Relaxed structures: HfC

A uniaxial stress strained HfC along [001]. Positive strain is tensile. The atoms and the rest of the lattice relaxed, so that the only stress is the imposed one.

HfC (Fm-3m), -2% uniaxial strain along [001], relaxed in PBE (VASP):
{"group": "I4/mmm", "cell": {"a": 3.298, "c": 4.554}, "sites": [["C", "2b", 0, 0, 0.5], ["Hf", "2a", 0, 0, 0]]}

HfC (Fm-3m), -1% uniaxial strain along [001], relaxed in PBE (VASP):
{"group": "I4/mmm", "cell": {"a": 3.292, "c": 4.601}, "sites": [["C", "2b", 0, 0, 0.5], ["Hf", "2a", 0, 0, 0]]}

HfC (Fm-3m), +1% uniaxial strain along [001], relaxed in PBE (VASP):
{"group": "I4/mmm", "cell": {"a": 3.281, "c": 4.694}, "sites": [["C", "2b", 0, 0, 0.5], ["Hf", "2a", 0, 0, 0]]}

HfC (Fm-3m), +2% uniaxial strain along [001], relaxed in PBE (VASP):
{"group": "I4/mmm", "cell": {"a": 3.275, "c": 4.74}, "sites": [["C", "2b", 0, 0, 0.5], ["Hf", "2a", 0, 0, 0]]}

HfC (Fm-3m), +2% uniaxial strain along [001], other dimensions held, relaxed in PBE (VASP):
{"group": "I4/mmm", "cell": {"a": 3.286, "c": 4.74}, "sites": [["C", "2b", 0, 0, 0.5], ["Hf", "2a", 0, 0, 0]]}
